Relaxed structures: Ga2AlN3

In Ga2AlN3, every N atom was replaced by P, As or Sb. Each began in the structure of Ga2AlN3, and the atoms and the lattice relaxed within its symmetry.

Ga2AlSb3 (P63mc), relaxed in PBEsol (VASP):
{"group": "P6_3mc", "cell": {"a": 4.322, "c": 21.379}, "sites": [["Al", "2b", "1/3", "2/3", 0.3342], ["Ga", "2b", "1/3", "2/3", 0.0015], ["Ga", "2b", "1/3", "2/3", 0.6673], ["Sb", "2b", "1/3", "2/3", 0.1258], ["Sb", "2b", "1/3", "2/3", 0.4596], ["Sb", "2b", "1/3", "2/3", 0.7916]]}
